Relaxed structures: LiAgCl2

A uniaxial stress strained LiAgCl2 along [0001]. Positive strain is tensile. Indices refer to the conventional cell of the ordered crystal (R-3m). On the cubic axes of the simpler crystal in which Li and Ag aren't told apart, [0001] is of the type <111>. The atoms and the rest of the lattice relaxed, so that the only stress is the imposed one.

LiAgCl2 (R-3m), unstable to distortion according to a learned potential, relaxed in PBE (GPAW):
{"group": "R-3m", "cell": {"a": 3.796, "c": 18.986}, "sites": [["Ag", "3a", 0, 0, 0], ["Cl", "6c", 0, 0, 0.2421], ["Li", "3b", 0, 0, 0.5]]}

LiAgCl2 (R-3m), unstable to distortion according to a learned potential, relaxed in r2SCAN+rVV10 (VASP):
{"group": "R-3m", "cell": {"a": 3.708, "c": 18.873}, "sites": [["Ag", "3a", 0, 0, 0], ["Cl", "6c", 0, 0, 0.2417], ["Li", "3b", 0, 0, 0.5]]}

LiAgCl2 (R-3m), unstable to distortion according to a learned potential, relaxed in PBE+D3(BJ) (SIESTA):
{"group": "R-3m", "cell": {"a": 3.703, "c": 18.957}, "sites": [["Ag", "3a", 0, 0, 0], ["Cl", "6c", 0, 0, 0.2406], ["Li", "3b", 0, 0, 0.5]]}

LiAgCl2 (R-3m), -1% uniaxial strain along [0001], relaxed in r2SCAN (our DFT code):
{"group": "R-3m", "cell": {"a": 3.765, "c": 18.746}, "sites": [["Ag", "3a", 0, 0, 0], ["Cl", "6c", 0, 0, 0.2423], ["Li", "3b", 0, 0, 0.5]]}

LiAgCl2 (R-3m), -1% uniaxial strain along [0001], relaxed in PBE (GPAW):
{"group": "R-3m", "cell": {"a": 3.811, "c": 18.797}, "sites": [["Ag", "3a", 0, 0, 0], ["Cl", "6c", 0, 0, 0.2422], ["Li", "3b", 0, 0, 0.5]]}

LiAgCl2 (R-3m), -1% uniaxial strain along [0001], relaxed in r2SCAN+rVV10 (VASP):
{"group": "R-3m", "cell": {"a": 3.724, "c": 18.683}, "sites": [["Ag", "3a", 0, 0, 0], ["Cl", "6c", 0, 0, 0.2418], ["Li", "3b", 0, 0, 0.5]]}

LiAgCl2 (R-3m), -1% uniaxial strain along [0001], relaxed in PBE+D3(BJ) (SIESTA):
{"group": "R-3m", "cell": {"a": 3.719, "c": 18.767}, "sites": [["Ag", "3a", 0, 0, 0], ["Cl", "6c", 0, 0, 0.2407], ["Li", "3b", 0, 0, 0.5]]}

LiAgCl2 (R-3m), -2% uniaxial strain along [0001], relaxed in r2SCAN (our DFT code):
{"group": "R-3m", "cell": {"a": 3.781, "c": 18.557}, "sites": [["Ag", "3a", 0, 0, 0], ["Cl", "6c", 0, 0, 0.2424], ["Li", "3b", 0, 0, 0.5]]}

LiAgCl2 (R-3m), -2% uniaxial strain along [0001], relaxed in PBE (GPAW):
{"group": "R-3m", "cell": {"a": 3.827, "c": 18.607}, "sites": [["Ag", "3a", 0, 0, 0], ["Cl", "6c", 0, 0, 0.2423], ["Li", "3b", 0, 0, 0.5]]}

LiAgCl2 (R-3m), -2% uniaxial strain along [0001], relaxed in PBEsol (VASP):
{"group": "R-3m", "cell": {"a": 3.755, "c": 18.097}, "sites": [["Ag", "3a", 0, 0, 0], ["Cl", "6c", 0, 0, 0.2434], ["Li", "3b", 0, 0, 0.5]]}

LiAgCl2 (R-3m), -2% uniaxial strain along [0001], relaxed in r2SCAN+rVV10 (VASP):
{"group": "R-3m", "cell": {"a": 3.741, "c": 18.494}, "sites": [["Ag", "3a", 0, 0, 0], ["Cl", "6c", 0, 0, 0.2419], ["Li", "3b", 0, 0, 0.5]]}

LiAgCl2 (R-3m), -2% uniaxial strain along [0001], relaxed in PBE+D3(BJ) (SIESTA):
{"group": "R-3m", "cell": {"a": 3.736, "c": 18.577}, "sites": [["Ag", "3a", 0, 0, 0], ["Cl", "6c", 0, 0, 0.2408], ["Li", "3b", 0, 0, 0.5]]}

LiAgCl2 (R-3m), -3% uniaxial strain along [0001], relaxed in r2SCAN (our DFT code):
{"group": "R-3m", "cell": {"a": 3.797, "c": 18.368}, "sites": [["Ag", "3a", 0, 0, 0], ["Cl", "6c", 0, 0, 0.2425], ["Li", "3b", 0, 0, 0.5]]}

LiAgCl2 (R-3m), -3% uniaxial strain along [0001], relaxed in PBE (GPAW):
{"group": "R-3m", "cell": {"a": 3.843, "c": 18.417}, "sites": [["Ag", "3a", 0, 0, 0], ["Cl", "6c", 0, 0, 0.2424], ["Li", "3b", 0, 0, 0.5]]}

LiAgCl2 (R-3m), -3% uniaxial strain along [0001], relaxed in PBEsol (VASP):
{"group": "R-3m", "cell": {"a": 3.772, "c": 17.912}, "sites": [["Ag", "3a", 0, 0, 0], ["Cl", "6c", 0, 0, 0.2435], ["Li", "3b", 0, 0, 0.5]]}

LiAgCl2 (R-3m), -3% uniaxial strain along [0001], relaxed in r2SCAN+rVV10 (VASP):
{"group": "R-3m", "cell": {"a": 3.757, "c": 18.306}, "sites": [["Ag", "3a", 0, 0, 0], ["Cl", "6c", 0, 0, 0.242], ["Li", "3b", 0, 0, 0.5]]}

LiAgCl2 (R-3m), -3% uniaxial strain along [0001], relaxed in PBE+D3(BJ) (SIESTA):
{"group": "R-3m", "cell": {"a": 3.752, "c": 18.388}, "sites": [["Ag", "3a", 0, 0, 0], ["Cl", "6c", 0, 0, 0.2409], ["Li", "3b", 0, 0, 0.5]]}

LiAgCl2 (R-3m), -3% uniaxial strain along [0001], other dimensions held, relaxed in r2SCAN (our DFT code):
{"group": "R-3m", "cell": {"a": 3.75, "c": 18.368}, "sites": [["Ag", "3a", 0, 0, 0], ["Cl", "6c", 0, 0, 0.2419], ["Li", "3b", 0, 0, 0.5]]}

LiAgCl2 (R-3m), -3% uniaxial strain along [0001], other dimensions held, relaxed in PBE (GPAW):
{"group": "R-3m", "cell": {"a": 3.796, "c": 18.417}, "sites": [["Ag", "3a", 0, 0, 0], ["Cl", "6c", 0, 0, 0.2418], ["Li", "3b", 0, 0, 0.5]]}

LiAgCl2 (R-3m), -3% uniaxial strain along [0001], other dimensions held, relaxed in PBEsol (VASP):
{"group": "R-3m", "cell": {"a": 3.723, "c": 17.912}, "sites": [["Ag", "3a", 0, 0, 0], ["Cl", "6c", 0, 0, 0.2428], ["Li", "3b", 0, 0, 0.5]]}

LiAgCl2 (R-3m), -3% uniaxial strain along [0001], other dimensions held, relaxed in r2SCAN+rVV10 (VASP):
{"group": "R-3m", "cell": {"a": 3.708, "c": 18.306}, "sites": [["Ag", "3a", 0, 0, 0], ["Cl", "6c", 0, 0, 0.2414], ["Li", "3b", 0, 0, 0.5]]}

LiAgCl2 (R-3m), -3% uniaxial strain along [0001], other dimensions held, relaxed in PBE+D3(BJ) (SIESTA):
{"group": "R-3m", "cell": {"a": 3.703, "c": 18.388}, "sites": [["Ag", "3a", 0, 0, 0], ["Cl", "6c", 0, 0, 0.2403], ["Li", "3b", 0, 0, 0.5]]}
